Relaxed structures: CaFeTaO5

One point defect at a time was put into CaFeTaO5: O vacancy (site 1 of 3); Fe-on-Ca antisite. The perfect cell has 32 atoms. Its lattice was held, and the atoms relaxed.

CaFeTaO5 (C2/c), spin-polarized, relaxed in PBEsol (VASP):
{"group": "C2/c", "cell": {"a": 6.784, "b": 9.085, "c": 7.462, "beta": 114.19}, "sites": [["Ca", "4e", 0, 0.3286, 0.25], ["Fe", "4e", 0, 0.3166, 0.75], ["O", "4e", 0, 0.07, 0.25], ["O", "8f", 0.1053, 0.2018, 0.602], ["O", "8f", 0.1929, 0.449, 0.9177], ["Ta", "4a", 0, 0, 0]]}

A neutral O vacancy (site 1 of 3) in CaFeTaO5 (C2/c), 32-atom cell, spin-polarized, relaxed in PBEsol (VASP):
31
Lattice="6.7835 0 -0.046 -0.3805 -4.5426 -6.8043 -0.3805 4.5426 -6.8043" pbc="T T T"
Ta 5.757 -0.104 -13.434
O 5.119 -0.909 -11.877
O 2.673 -0.386 -10.771
Ta 4.483 0.022 -10.157
O -0.452 0.558 -9.671
O 4.935 -1.759 -9.428
Ca 3.978 3.095 -8.921
Fe 3.716 -2.907 -8.557
Fe 0.449 1.749 -8.55
Ca 0.37 -1.374 -8.502
O 3.781 0.808 -8.506
O 6.029 3.093 -7.938
O 2.579 -1.759 -7.624
O 1.188 0.53 -7.361
O 4.256 -4.141 -7.208
Ta 3.037 0.053 -6.868
O -0.124 -2.766 -6.66
O 4.828 -0.427 -6.245
O 1.202 4.061 -6.094
O 3.192 1.653 -5.787
Ca 2.652 -3.238 -5.657
Fe 5.842 -1.7 -5.313
O 2.296 -0.96 -5.204
Fe 2.054 2.872 -4.91
Ca 5.288 1.323 -4.644
O 4.638 -2.782 -4.297
O -0.148 -0.547 -3.957
Ta 1.737 -0.106 -3.647
O 1.179 1.77 -3.576
O 3.655 0.467 -3.207
O 2.037 -1.414 -2.324

A neutral Fe-on-Ca antisite in CaFeTaO5 (C2/c), 32-atom cell, spin-polarized, relaxed in PBEsol (VASP):
32
Lattice="6.7835 0 -0.046 -0.3805 -4.5426 -6.8043 -0.3805 4.5426 -6.8043" pbc="T T T"
O 1.155 -0.313 -13.086
O 5.176 -0.587 -11.985
O 2.688 -0.451 -10.832
Ta 4.467 0.057 -10.255
O -0.42 0.476 -9.764
O 4.965 -1.798 -9.557
O 1.463 2.795 -9.429
Fe 0.222 -1.452 -9.163
Fe 3.877 -2.932 -8.492
O 3.802 0.541 -8.488
Ca 3.698 2.892 -8.522
Fe 0.46 1.473 -8.428
O 1.217 -0.231 -7.873
O 6.315 2.565 -7.295
O 3.046 -2.06 -7.081
Ta -0.328 -4.506 -6.773
Ta 2.939 -0.127 -6.824
O 3.123 1.836 -6.33
O 4.751 -0.296 -6.06
O -0.111 -2.786 -5.869
Fe 2.192 2.922 -5.167
Ca 2.16 -2.909 -5.051
O 2.024 -0.432 -5.117
Ca 5.571 1.636 -5.092
Fe 5.601 -1.561 -5.031
O 4.435 -2.618 -3.983
O 1.027 2.054 -3.985
O 6.402 -0.346 -3.885
Ta 1.46 0.053 -3.273
O 3.293 0.593 -2.899
O 0.774 0.932 -1.65
O 5.091 0.195 -0.863
